Relaxed structures: Mg3NSb

In Mg3NSb, every Sb atom was replaced by P or As. Each began in the structure of Mg3NSb, and the atoms and the lattice relaxed within its symmetry.

Mg3NSb (Pm-3m), relaxed in HSE06 (VASP):
{"group": "Pm-3m", "cell": {"a": 4.337}, "sites": [["Mg", "3c", 0, 0.5, 0.5], ["N", "1b", 0.5, 0.5, 0.5], ["Sb", "1a", 0, 0, 0]]}

Mg3NSb (Pm-3m), relaxed in GAM (VASP):
{"group": "Pm-3m", "cell": {"a": 4.4}, "sites": [["Mg", "3c", 0, 0.5, 0.5], ["N", "1b", 0.5, 0.5, 0.5], ["Sb", "1a", 0, 0, 0]]}

Mg3NSb (Pm-3m), relaxed in rSCAN (GPAW):
{"group": "Pm-3m", "cell": {"a": 4.343}, "sites": [["Mg", "3c", 0, 0.5, 0.5], ["N", "1b", 0.5, 0.5, 0.5], ["Sb", "1a", 0, 0, 0]]}

Mg3NP (Pm-3m), unstable to distortion according to a learned potential, relaxed in HSE06 (VASP):
{"group": "Pm-3m", "cell": {"a": 4.145}, "sites": [["Mg", "3c", 0, 0.5, 0.5], ["N", "1b", 0.5, 0.5, 0.5], ["P", "1a", 0, 0, 0]]}

Mg3NP (Pm-3m), unstable to distortion according to a learned potential, relaxed in r2SCAN (VASP):
{"group": "Pm-3m", "cell": {"a": 4.145}, "sites": [["Mg", "3c", 0, 0.5, 0.5], ["N", "1b", 0.5, 0.5, 0.5], ["P", "1a", 0, 0, 0]]}

Mg3NP (Pm-3m), unstable to distortion according to a learned potential, relaxed in GAM (VASP):
{"group": "Pm-3m", "cell": {"a": 4.182}, "sites": [["Mg", "3c", 0, 0.5, 0.5], ["N", "1b", 0.5, 0.5, 0.5], ["P", "1a", 0, 0, 0]]}

Mg3NP (Pm-3m), unstable to distortion according to a learned potential, relaxed in LDA (ABINIT):
{"group": "Pm-3m", "cell": {"a": 4.109}, "sites": [["Mg", "3c", 0, 0.5, 0.5], ["N", "1b", 0.5, 0.5, 0.5], ["P", "1a", 0, 0, 0]]}

Mg3NP (Pm-3m), unstable to distortion according to a learned potential, relaxed in rSCAN (GPAW):
{"group": "Pm-3m", "cell": {"a": 4.149}, "sites": [["Mg", "3c", 0, 0.5, 0.5], ["N", "1b", 0.5, 0.5, 0.5], ["P", "1a", 0, 0, 0]]}

Mg3NAs (Pm-3m), relaxed in GAM (VASP):
{"group": "Pm-3m", "cell": {"a": 4.268}, "sites": [["As", "1a", 0, 0, 0], ["Mg", "3c", 0, 0.5, 0.5], ["N", "1b", 0.5, 0.5, 0.5]]}

Mg3NAs (Pm-3m), relaxed in rSCAN (GPAW):
{"group": "Pm-3m", "cell": {"a": 4.203}, "sites": [["As", "1a", 0, 0, 0], ["Mg", "3c", 0, 0.5, 0.5], ["N", "1b", 0.5, 0.5, 0.5]]}

Mg3NAs (Pm-3m), held on the lattice of Mg3NSb, relaxed in HSE06 (VASP):
{"group": "Pm-3m", "cell": {"a": 4.338}, "sites": [["As", "1a", 0, 0, 0], ["Mg", "3c", 0, 0.5, 0.5], ["N", "1b", 0.5, 0.5, 0.5]]}

Mg3NAs (Pm-3m), held on the lattice of Mg3NSb, relaxed in PBEsol (Quantum ESPRESSO):
{"group": "Pm-3m", "cell": {"a": 4.342}, "sites": [["As", "1a", 0, 0, 0], ["Mg", "3c", 0, 0.5, 0.5], ["N", "1b", 0.5, 0.5, 0.5]]}

Mg3NAs (Pm-3m), held on the lattice of Mg3NSb, relaxed in r2SCAN (VASP):
{"group": "Pm-3m", "cell": {"a": 4.34}, "sites": [["As", "1a", 0, 0, 0], ["Mg", "3c", 0, 0.5, 0.5], ["N", "1b", 0.5, 0.5, 0.5]]}

Mg3NAs (Pm-3m), held on the lattice of Mg3NSb, relaxed in GAM (VASP):
{"group": "Pm-3m", "cell": {"a": 4.4}, "sites": [["As", "1a", 0, 0, 0], ["Mg", "3c", 0, 0.5, 0.5], ["N", "1b", 0.5, 0.5, 0.5]]}

Mg3NAs (Pm-3m), held on the lattice of Mg3NSb, relaxed in LDA (ABINIT):
{"group": "Pm-3m", "cell": {"a": 4.292}, "sites": [["As", "1a", 0, 0, 0], ["Mg", "3c", 0, 0.5, 0.5], ["N", "1b", 0.5, 0.5, 0.5]]}

Mg3NAs (Pm-3m), held on the lattice of Mg3NSb, relaxed in rSCAN (GPAW):
{"group": "Pm-3m", "cell": {"a": 4.343}, "sites": [["As", "1a", 0, 0, 0], ["Mg", "3c", 0, 0.5, 0.5], ["N", "1b", 0.5, 0.5, 0.5]]}
